Relaxed structures: Fe2Zr3Si4

The outermost plane of Fe on both faces of a (010) film of Fe2Zr3Si4 was replaced by Mn, Co or Cu. The film has 36 atoms in its cell. They relaxed, at the in-plane lattice that an earlier step gave it.

A (010) film of Fe2Zr3Si4, about 8 Å thick (on the ordered crystal's own axes), spin-polarized, relaxed in PBEsol:
36
Lattice="7.4939 -0.0009 0 -3.1601 9.2883 0 0 0 18.8462" pbc="T T F"
Si -0.214 2.137 6.44
Si 3.186 3.795 6.404
Si 1.148 5.492 6.404
Si 4.548 7.15 6.44
Fe 2.068 1.727 6.465
Fe 2.266 7.56 6.465
Zr 4.707 1.289 6.579
Zr -0.373 7.998 6.579
Zr -1.58 4.644 6.789
Zr 0 0 8.413
Si 2.7 0.834 8.425
Fe 3.802 2.895 8.446
Zr 1.151 3.466 8.439
Zr 3.183 5.821 8.439
Fe 0.532 6.393 8.446
Si 1.634 8.454 8.425
Si 6.049 2.628 8.484
Si -1.715 6.659 8.484
Zr 4.763 1.177 10.407
Fe 2.112 1.748 10.4
Si -0.135 2.015 10.362
Si 3.214 3.81 10.421
Zr -1.58 4.644 10.433
Si 1.12 5.478 10.421
Si 4.469 7.272 10.362
Fe 2.222 7.539 10.4
Zr -0.429 8.11 10.407
Zr 0 0 12.057
Zr 1.207 3.354 12.267
Zr 3.127 5.933 12.267
Si 2.728 0.848 12.443
Si 6.128 2.506 12.406
Fe 3.846 2.916 12.381
Fe 0.488 6.372 12.381
Si -1.794 6.781 12.406
Si 1.606 8.44 12.443

A (010) film of Fe2Zr3Si4, about 8 Å thick (on the ordered crystal's own axes), spin-polarized, relaxed in r2SCAN (doubtful):
36
Lattice="7.4939 -0.0009 0 -3.1601 9.2883 0 0 0 18.8462" pbc="T T F"
Fe 2.003 1.718 6.349
Si 3.196 3.828 6.312
Si 1.137 5.46 6.312
Fe 2.331 7.569 6.349
Si -0.287 2.15 6.419
Si 4.62 7.138 6.419
Zr 4.684 1.299 6.527
Zr -0.35 7.989 6.527
Zr -1.58 4.644 6.75
Zr 0 0 8.354
Si 2.728 0.827 8.401
Fe 3.815 2.97 8.409
Zr 1.16 3.445 8.412
Zr 3.174 5.843 8.412
Fe 0.518 6.318 8.409
Si 1.606 8.46 8.401
Si 6.057 2.612 8.476
Si -1.723 6.675 8.476
Zr 4.754 1.199 10.434
Fe 2.098 1.674 10.437
Si -0.143 2.031 10.37
Si 3.186 3.816 10.446
Si 1.148 5.471 10.446
Si 4.477 7.256 10.37
Fe 2.235 7.614 10.437
Zr -0.42 8.089 10.434
Zr -1.58 4.644 10.492
Zr 0 0 12.096
Zr 1.23 3.344 12.319
Zr 3.104 5.943 12.319
Si 6.201 2.494 12.427
Si -1.867 6.794 12.427
Si 2.717 0.816 12.534
Fe 3.911 2.925 12.497
Fe 0.423 6.363 12.497
Si 1.616 8.472 12.534

A (010) film of Fe2Zr3Si4, about 8 Å thick (on the ordered crystal's own axes), with Mn for the outermost Fe, spin-polarized, relaxed in PBEsol:
36
Lattice="7.4939 -0.0009 0 -3.1601 9.2883 0 0 0 19.0391" pbc="T T F"
Mn 2.04 1.696 6.402
Mn 2.294 7.591 6.402
Si -0.259 2.158 6.549
Si 3.223 3.833 6.514
Si 1.111 5.454 6.514
Si 4.593 7.13 6.549
Zr 4.708 1.294 6.684
Zr -0.375 7.993 6.684
Zr -1.58 4.644 6.899
Zr 0 0 8.507
Si 2.701 0.83 8.511
Fe 3.795 2.888 8.549
Zr 1.157 3.466 8.538
Zr 3.177 5.821 8.538
Fe 0.539 6.4 8.549
Si 1.632 8.458 8.511
Si 6.044 2.63 8.593
Si -1.71 6.658 8.593
Si -0.13 2.013 10.446
Si 4.464 7.274 10.446
Zr 4.757 1.177 10.501
Fe 2.119 1.755 10.49
Si 3.212 3.814 10.528
Zr -1.58 4.644 10.532
Si 1.121 5.474 10.528
Fe 2.215 7.532 10.49
Zr -0.423 8.11 10.501
Zr 0 0 12.14
Zr 1.205 3.349 12.355
Zr 3.128 5.938 12.355
Si 2.691 0.81 12.525
Si 6.173 2.485 12.49
Si -1.839 6.802 12.49
Si 1.643 8.477 12.525
Mn 3.874 2.947 12.637
Mn 0.46 6.34 12.637

A (010) film of Fe2Zr3Si4, about 8 Å thick (on the ordered crystal's own axes), with Mn for the outermost Fe, spin-polarized, relaxed in r2SCAN (doubtful):
36
Lattice="7.4939 -0.0009 0 -3.1601 9.2883 0 0 0 19.0391" pbc="T T F"
Mn 1.995 1.636 6.226
Mn 2.339 7.652 6.226
Si 3.217 3.88 6.426
Si 1.117 5.407 6.426
Si -0.305 2.201 6.513
Si 4.639 7.087 6.513
Zr 4.711 1.302 6.634
Zr -0.378 7.985 6.634
Zr -1.58 4.644 6.855
Zr 0 0 8.444
Si 2.723 0.827 8.48
Fe 3.812 2.966 8.497
Zr 1.165 3.445 8.547
Zr 3.168 5.842 8.547
Fe 0.522 6.321 8.497
Si 1.61 8.46 8.48
Si 6.065 2.623 8.58
Si -1.731 6.664 8.58
Zr 4.748 1.198 10.492
Fe 2.102 1.677 10.542
Si -0.151 2.02 10.459
Si 4.485 7.268 10.459
Fe 2.232 7.61 10.542
Zr -0.415 8.089 10.492
Si 3.19 3.816 10.559
Zr -1.58 4.644 10.595
Si 1.143 5.471 10.559
Zr 0 0 12.184
Zr 1.202 3.341 12.405
Zr 3.131 5.946 12.405
Si 6.219 2.443 12.526
Si -1.885 6.845 12.526
Si 2.697 0.763 12.613
Si 1.637 8.524 12.613
Mn 3.919 3.007 12.813
Mn 0.415 6.28 12.813

A (010) film of Fe2Zr3Si4, about 8 Å thick (on the ordered crystal's own axes), with Co for the outermost Fe, spin-polarized, relaxed in PBEsol:
36
Lattice="7.4939 -0.0009 0 -3.1601 9.2883 0 0 0 19.0391" pbc="T T F"
Si -0.155 2.136 6.523
Si 3.177 3.776 6.498
Si 1.157 5.511 6.498
Si 4.489 7.151 6.523
Zr 4.725 1.275 6.667
Co 2.114 1.732 6.687
Co 2.22 7.555 6.687
Zr -0.392 8.012 6.667
Zr -1.58 4.644 6.865
Zr 0 0 8.53
Fe 3.807 2.869 8.525
Zr 1.149 3.474 8.536
Zr 3.184 5.813 8.536
Fe 0.527 6.418 8.525
Si 2.709 0.812 8.56
Si 6.061 2.619 8.562
Si -1.727 6.669 8.562
Si 1.625 8.476 8.56
Zr 4.764 1.169 10.503
Fe 2.107 1.774 10.514
Si -0.147 2.025 10.477
Si 3.205 3.831 10.479
Zr -1.58 4.644 10.509
Si 1.128 5.456 10.479
Si 4.481 7.263 10.477
Fe 2.227 7.513 10.514
Zr -0.431 8.118 10.503
Zr 0 0 12.174
Co 3.8 2.911 12.352
Zr 1.188 3.368 12.372
Zr 3.145 5.919 12.372
Co 0.534 6.376 12.352
Si 2.737 0.867 12.541
Si 6.069 2.507 12.516
Si -1.735 6.78 12.516
Si 1.597 8.42 12.541

A (010) film of Fe2Zr3Si4, about 8 Å thick (on the ordered crystal's own axes), with Co for the outermost Fe, spin-polarized, relaxed in r2SCAN (doubtful):
36
Lattice="7.4939 -0.0009 0 -3.1601 9.2883 0 0 0 19.0391" pbc="T T F"
Si 3.112 3.754 6.404
Si 1.221 5.533 6.404
Si -0.222 2.172 6.484
Si 4.555 7.115 6.484
Zr 4.709 1.291 6.618
Co 2.029 1.672 6.583
Co 2.305 7.616 6.583
Zr -0.375 7.997 6.618
Zr -1.58 4.644 6.872
Zr 0 0 8.463
Si 2.744 0.826 8.515
Fe 3.836 2.987 8.491
Zr 1.148 3.456 8.523
Zr 3.186 5.831 8.523
Fe 0.497 6.301 8.491
Si 1.589 8.461 8.515
Si 6.078 2.588 8.559
Si -1.744 6.699 8.559
Zr 4.766 1.187 10.516
Fe 2.077 1.657 10.548
Si -0.164 2.055 10.48
Si 3.169 3.817 10.524
Si 1.164 5.47 10.524
Si 4.498 7.232 10.48
Fe 2.256 7.631 10.548
Zr -0.432 8.1 10.516
Zr -1.58 4.644 10.576
Zr 0 0 12.167
Zr 1.205 3.353 12.421
Zr 3.129 5.935 12.421
Co 3.885 2.972 12.456
Co 0.449 6.316 12.456
Si 2.801 0.889 12.635
Si 6.135 2.471 12.555
Si -1.802 6.816 12.555
Si 1.532 8.398 12.635

A (010) film of Fe2Zr3Si4, about 8 Å thick (on the ordered crystal's own axes), with Cu for the outermost Fe, relaxed in PBEsol:
36
Lattice="7.4939 -0.0009 0 -3.1601 9.2883 0 0 0 19.0391" pbc="T T F"
Cu 2.002 1.686 6.532
Si -0.257 2.18 6.54
Si 3.21 3.819 6.49
Si 1.124 5.468 6.49
Si 4.591 7.108 6.54
Cu 2.332 7.601 6.532
Zr 4.704 1.341 6.684
Zr -0.37 7.946 6.684
Zr -1.58 4.644 6.902
Zr 0 0 8.496
Si 2.733 0.801 8.51
Zr 1.149 3.482 8.545
Zr 3.184 5.805 8.545
Si 1.601 8.486 8.51
Si 6.049 2.638 8.595
Fe 3.794 2.895 8.565
Fe 0.539 6.393 8.565
Si -1.715 6.649 8.595
Si -0.135 2.005 10.444
Si 4.469 7.282 10.444
Zr 4.764 1.161 10.494
Fe 2.119 1.748 10.474
Si 3.181 3.842 10.529
Zr -1.58 4.644 10.544
Si 1.153 5.445 10.529
Fe 2.214 7.539 10.474
Zr -0.431 8.126 10.494
Zr 0 0 12.137
Zr 1.21 3.302 12.355
Zr 3.123 5.985 12.355
Si 2.704 0.824 12.549
Si 6.171 2.463 12.499
Cu 3.912 2.957 12.507
Cu 0.422 6.33 12.507
Si -1.837 6.824 12.499
Si 1.63 8.463 12.549

A (010) film of Fe2Zr3Si4, about 8 Å thick (on the ordered crystal's own axes), with Cu for the outermost Fe, relaxed in r2SCAN:
36
Lattice="7.4939 -0.0009 0 -3.1601 9.2883 0 0 0 19.0391" pbc="T T F"
Cu 2.006 1.683 6.517
Si -0.256 2.172 6.524
Si 3.2 3.824 6.457
Si 1.133 5.463 6.457
Si 4.589 7.115 6.524
Cu 2.328 7.604 6.517
Zr 4.701 1.339 6.648
Zr -0.367 7.948 6.648
Zr -1.58 4.644 6.876
Zr 0 0 8.493
Si 2.738 0.81 8.507
Zr 1.151 3.473 8.536
Zr 3.182 5.814 8.536
Si 1.596 8.477 8.507
Si 6.052 2.634 8.584
Fe 3.792 2.897 8.553
Fe 0.542 6.391 8.553
Si -1.718 6.653 8.584
Zr 4.762 1.17 10.503
Fe 2.122 1.746 10.486
Si -0.138 2.009 10.455
Si 3.176 3.833 10.532
Zr -1.58 4.644 10.546
Si 1.158 5.454 10.532
Si 4.472 7.278 10.455
Fe 2.212 7.541 10.486
Zr -0.429 8.117 10.503
Zr 0 0 12.163
Zr 1.213 3.304 12.391
Zr 3.121 5.984 12.391
Si 6.17 2.471 12.515
Cu 3.908 2.96 12.522
Cu 0.426 6.327 12.522
Si -1.836 6.816 12.515
Si 2.713 0.819 12.582
Si 1.62 8.469 12.582
